Relaxed structures: RuRhCoAl

Films of RuRhCoAl with (11-20) faces were cut to different thicknesses. Each has the bulk's composition, and bare surfaces. The in-plane lattice was held at the bulk's, and all atoms relaxed.

RuRhCoAl (P3m1), spin-polarized, relaxed in r2SCAN+rVV10:
{"group": "P3m1", "cell": {"a": 2.735, "c": 8.082}, "sites": [["Al", "1a", 0, 0, 0.2515], ["Co", "1a", 0, 0, 0.7528], ["Rh", "1b", "1/3", "2/3", 0.4964], ["Ru", "1b", "1/3", "2/3", 0.9993]]}

The (11-20) surface of RuRhCoAl (P3m1), 4.1 Å film, spin-polarized, relaxed in r2SCAN:
12
Lattice="8.0987 0 0 0 4.7523 0 0 0 15.7188" pbc="T T F"
Al 6.021 3.991 6.407
Rh 4.111 2.412 6.506
Ru 8.088 2.464 6.635
Co 2.033 3.82 6.704
Rh 4.13 0.016 7.859
Ru 8.058 0.047 7.859
Co 2.037 1.504 7.859
Al 6.012 1.574 7.859
Co 2.033 3.82 9.015
Ru 8.088 2.464 9.083
Rh 4.111 2.412 9.213
Al 6.021 3.991 9.312

The (11-20) surface of RuRhCoAl (P3m1), 4.1 Å film, spin-polarized, relaxed in PBEsol:
12
Lattice="8.0726 0 0 0 4.709 0 0 0 15.7188" pbc="T T F"
Al 6.024 3.953 6.369
Rh 4.062 2.406 6.548
Ru 0.006 2.458 6.63
Co 2.015 3.768 6.776
Rh 4.153 0.036 7.859
Ru 8.005 0.051 7.859
Co 2.006 1.398 7.859
Al 6.021 1.598 7.859
Co 2.015 3.768 8.943
Ru 0.006 2.458 9.088
Rh 4.062 2.406 9.171
Al 6.024 3.953 9.35

The (11-20) surface of RuRhCoAl (P3m1), 4.1 Å film, spin-polarized, relaxed in r2SCAN+rVV10:
12
Lattice="8.0817 0 0 0 4.7375 0 0 0 15.7188" pbc="T T F"
Al 6.01 3.981 6.399
Rh 4.098 2.4 6.507
Ru 8.074 2.454 6.632
Co 2.027 3.813 6.706
Rh 4.12 0.012 7.859
Ru 8.039 0.044 7.859
Co 2.036 1.5 7.859
Al 6.001 1.575 7.859
Co 2.027 3.813 9.013
Ru 8.074 2.454 9.087
Rh 4.098 2.4 9.211
Al 6.01 3.981 9.32

The (11-20) surface of RuRhCoAl (P3m1), 5.4 Å film, spin-polarized, relaxed in r2SCAN:
16
Lattice="8.0987 0 0 0 4.7523 0 0 0 17.0782" pbc="T T F"
Al 6.019 3.996 6.392
Rh 4.099 2.446 6.482
Ru 0.022 2.436 6.573
Co 2.053 3.815 6.907
Al 6.045 1.615 7.715
Co 1.989 1.501 7.798
Ru 8.02 4.745 7.844
Rh 4.148 0.04 7.883
Rh 4.148 2.416 9.195
Ru 8.02 2.369 9.234
Co 1.989 3.877 9.28
Al 6.045 3.991 9.363
Co 2.053 1.439 10.171
Ru 0.022 0.06 10.505
Rh 4.099 0.069 10.596
Al 6.019 1.62 10.686

The (11-20) surface of RuRhCoAl (P3m1), 5.4 Å film, spin-polarized, relaxed in PBEsol:
16
Lattice="8.0726 0 0 0 4.709 0 0 0 17.0782" pbc="T T F"
Al 6.003 3.942 6.353
Rh 4.049 2.409 6.53
Ru 0.029 2.47 6.708
Co 2.033 3.771 6.919
Al 6.02 1.592 7.721
Ru 8.025 0.048 7.785
Co 2.004 1.444 7.838
Rh 4.127 0.02 7.876
Rh 4.127 2.375 9.202
Co 2.004 3.799 9.24
Ru 8.025 2.403 9.293
Al 6.02 3.946 9.357
Co 2.033 1.417 10.16
Ru 0.029 0.115 10.37
Rh 4.049 0.055 10.548
Al 6.003 1.588 10.725

The (11-20) surface of RuRhCoAl (P3m1), 5.4 Å film, spin-polarized, relaxed in r2SCAN+rVV10:
16
Lattice="8.0817 0 0 0 4.7375 0 0 0 17.0782" pbc="T T F"
Al 6.007 3.987 6.383
Rh 4.085 2.432 6.487
Ru 0.024 2.424 6.573
Co 2.049 3.809 6.901
Al 6.033 1.613 7.718
Co 1.986 1.498 7.806
Ru 8.006 4.728 7.844
Rh 4.137 0.037 7.884
Rh 4.137 2.406 9.194
Ru 8.006 2.359 9.234
Co 1.986 3.867 9.272
Al 6.033 3.982 9.36
Co 2.049 1.44 10.177
Ru 0.024 0.056 10.505
Rh 4.085 0.063 10.591
Al 6.007 1.618 10.695

The (11-20) surface of RuRhCoAl (P3m1), 6.8 Å film, spin-polarized, relaxed in r2SCAN:
20
Lattice="8.0987 0 0 0 4.7523 0 0 0 18.4375" pbc="T T F"
Al 6.026 3.988 6.339
Rh 4.109 2.422 6.509
Ru 8.078 2.438 6.608
Co 2.061 3.787 6.882
Rh 4.146 0.033 7.829
Ru 8.052 0.008 7.825
Al 6.037 1.602 7.759
Co 1.992 1.513 7.904
Rh 4.088 2.395 9.219
Ru 8.094 2.391 9.219
Co 2.001 4.009 9.219
Al 6.048 3.981 9.219
Co 1.992 1.513 10.534
Rh 4.146 0.033 10.609
Ru 8.052 0.008 10.613
Al 6.037 1.602 10.679
Co 2.061 3.787 11.556
Ru 8.078 2.438 11.829
Rh 4.109 2.422 11.928
Al 6.026 3.988 12.098

The (11-20) surface of RuRhCoAl (P3m1), 6.8 Å film, spin-polarized, relaxed in PBEsol:
20
Lattice="8.0726 0 0 0 4.709 0 0 0 18.4375" pbc="T T F"
Al 6.007 3.917 6.335
Rh 4.02 2.4 6.561
Ru 0.044 2.468 6.639
Co 2.033 3.823 6.881
Al 6.028 1.582 7.714
Rh 4.128 0.027 7.843
Ru 8.038 0.034 7.849
Co 2.001 1.465 7.936
Ru 8.058 2.328 9.219
Rh 4.078 2.368 9.219
Co 1.985 3.883 9.219
Al 6.042 3.938 9.219
Co 2.001 1.465 10.502
Rh 4.128 0.027 10.595
Ru 8.038 0.034 10.589
Al 6.028 1.582 10.723
Co 2.033 3.823 11.556
Ru 0.044 2.468 11.799
Rh 4.02 2.4 11.877
Al 6.007 3.917 12.103

The (11-20) surface of RuRhCoAl (P3m1), 6.8 Å film, spin-polarized, relaxed in r2SCAN+rVV10:
20
Lattice="8.0817 0 0 0 4.7375 0 0 0 18.4375" pbc="T T F"
Al 6.014 3.977 6.337
Rh 4.092 2.411 6.515
Ru 8.067 2.429 6.61
Co 2.055 3.785 6.879
Rh 4.134 0.031 7.835
Ru 8.037 0.007 7.829
Al 6.026 1.598 7.759
Co 1.99 1.51 7.909
Rh 4.078 2.386 9.219
Ru 8.077 2.379 9.219
Co 1.997 3.988 9.219
Al 6.037 3.968 9.219
Co 1.99 1.51 10.528
Rh 4.134 0.031 10.603
Ru 8.037 0.007 10.608
Al 6.026 1.598 10.679
Co 2.055 3.785 11.558
Ru 8.067 2.429 11.828
Rh 4.092 2.411 11.922
Al 6.014 3.977 12.101

The (11-20) surface of RuRhCoAl (P3m1), 8.2 Å film, spin-polarized, relaxed in r2SCAN:
24
Lattice="8.0987 0 0 0 4.7523 0 0 0 19.7969" pbc="T T F"
Al 6.039 3.981 6.339
Rh 4.097 2.436 6.462
Ru 0.011 2.434 6.588
Co 2.066 3.768 6.97
Al 6.036 1.608 7.701
Rh 4.149 0.037 7.821
Ru 8.048 0.007 7.819
Co 2 1.49 7.905
Rh 4.091 2.397 9.184
Ru 8.073 2.385 9.187
Al 6.044 3.994 9.233
Co 1.986 3.977 9.323
Co 1.986 1.6 10.474
Rh 4.091 0.021 10.612
Ru 8.073 0.009 10.61
Al 6.044 1.617 10.563
Co 2 3.866 11.892
Rh 4.149 2.413 11.976
Ru 8.048 2.383 11.978
Al 6.036 3.984 12.096
Co 2.066 1.392 12.827
Ru 0.011 0.058 13.209
Rh 4.097 0.06 13.334
Al 6.039 1.605 13.458

The (11-20) surface of RuRhCoAl (P3m1), 8.2 Å film, spin-polarized, relaxed in PBEsol:
24
Lattice="8.0726 0 0 0 4.709 0 0 0 19.7969" pbc="T T F"
Al 6.012 3.925 6.338
Rh 4.043 2.406 6.543
Ru 0.043 2.445 6.633
Co 2.042 3.755 6.993
Al 6.035 1.583 7.687
Ru 8.051 0.022 7.84
Rh 4.122 0.037 7.869
Co 1.992 1.457 7.917
Rh 4.063 2.369 9.183
Ru 8.055 2.376 9.195
Al 6.036 3.947 9.242
Co 1.977 3.933 9.316
Co 1.977 1.578 10.481
Rh 4.063 0.014 10.614
Ru 8.055 0.021 10.602
Al 6.036 1.593 10.555
Rh 4.122 2.392 11.928
Co 1.992 3.811 11.88
Ru 8.051 2.377 11.957
Al 6.035 3.938 12.11
Co 2.042 1.4 12.804
Ru 0.043 0.09 13.164
Rh 4.043 0.051 13.254
Al 6.012 1.571 13.459

The (11-20) surface of RuRhCoAl (P3m1), 8.2 Å film, spin-polarized, relaxed in r2SCAN+rVV10:
24
Lattice="8.0817 0 0 0 4.7375 0 0 0 19.7969" pbc="T T F"
Al 6.025 3.972 6.335
Rh 4.082 2.424 6.473
Ru 0.015 2.424 6.59
Co 2.061 3.764 6.968
Al 6.026 1.605 7.705
Rh 4.137 0.034 7.831
Ru 8.032 0.007 7.822
Co 1.997 1.488 7.913
Rh 4.08 2.388 9.187
Ru 8.059 2.377 9.189
Al 6.034 3.98 9.234
Co 1.984 3.962 9.321
Co 1.984 1.593 10.476
Rh 4.08 0.019 10.61
Ru 8.059 0.008 10.607
Al 6.034 1.611 10.563
Co 1.997 3.856 11.884
Rh 4.137 2.403 11.966
Ru 8.032 2.375 11.975
Al 6.026 3.974 12.092
Co 2.061 1.395 12.829
Ru 0.015 0.055 13.207
Rh 4.082 0.055 13.324
Al 6.025 1.603 13.462
